Crystal record: CsMoMn3O9 (P-6c2)

The starting structure is that of KGe3TaO9 (P-6c2), with Ge replaced by Mn, Ta replaced by Mo, and K replaced by Cs.

Method
VASP relaxed the atoms and the lattice in PBE+U, with PBE PAW potentials (O, Mn_pv, Mo_pv, Cs_sv), a 520 eV cutoff, Gaussian smearing of 0.05 eV, U = 3.9 eV on Mn d, U = 4.38 eV on Mo d and 4×4×2 k-points along the computed cell's own vectors. r2SCAN was run once at that geometry, with no U, from the same starting spins. The spins are collinear and spin–orbit coupling is left out, so no moment has an orbital part. An atom's moment is the part within a sphere round it, so the atoms' moments needn't add up to the cell's. In a test, such moments on V to Ni lay typically 0.2 to 0.4 μB from measured ordered moments. In a test, a search of spin orders like the one below ended with antiparallel spins for three in four known antiferromagnets, and with parallel ones for seven in eight ferromagnets.

Computing times, on virtual CPUs of a shared Intel Xeon server
Method | k-points | Work | Runs | Total CPU time
PBE+U (VASP) | 4×4×2 | 1 cell of 28 atoms, relaxed | 6 | 5.7 h
r2SCAN (VASP) | 4×4×2 | 1 cell of 28 atoms, fixed geometry | 1 | 56 min
A total includes any relaxation, mostly from another method's geometry, and further runs for band edges, spin states, other properties or references, whose cells and meshes can differ.

A machine-learned potential finds that the relaxed structure, once disturbed, distorts and gains about 63 meV per atom or more. In a metal, r2SCAN tends to overstate moments. The PBE+U formation energy is against the pure elements, each relaxed by the same method but with no U on Mn or Mo. It includes the fitted corrections of Wang et al. (2021) that the Materials Project uses: −0.687 eV for each O, −1.668 eV for each Mn and −3.202 eV for each Mo. In a test on known compounds, such values lay typically 0.05 eV per atom from measured enthalpies, and over 0.18 in one case of ten. It doesn't show whether the crystal is stable against other compounds.

Structure
The crystal is hexagonal, P-6c2 (No. 188), with a = 7.508 Å, c = 10.108 Å. These and the sites are of the conventional cell, and the computed one has 28 atoms.

Element | Site | Position | Spin moment in PBE+U (μB) | Spin moment in r2SCAN (μB)
O | 6k | 0.2418, 0.1710, 1/4 | −0.21 | −0.09
O | 12l | 0.1167, 0.4616, 0.1080 | −0.08 | 0.00
Mn | 6k | 0.0882, 0.2942, 1/4 | 3.50 | 3.18
Mo | 2c | 1/3, 2/3, 0 | 0.40 | 0.36
Cs | 2e | 2/3, 1/3, 0 | 0.00 | 0.00

Results
Net spin moment of the 28-atom cell: PBE+U gives 20.00 μB, r2SCAN gives 20.00 μB
Formation energy: PBE+U gives −1.768 eV/atom
Volume: PBE+U gives 17.62 Å³ per atom

In PBE+U the state given has parallel spins, and no gap or one of under 0.1 eV. Its spins started with sizes of 5 μB on Mn and 1 μB on Mo. The crystal was first relaxed from a start with parallel spins, and two other patterns of signs were then tried at that geometry. The first state is the one given. The nearest other had antiparallel spins that don't cancel, with a net moment of 14.00 μB for this cell, and lay 74 meV per atom of Mn or Mo above it. An order that wasn't tried may lie lower. The relaxation kept the symmetry of the atoms and their starting spins. Any distortions of under 0.02 Å were then averaged out.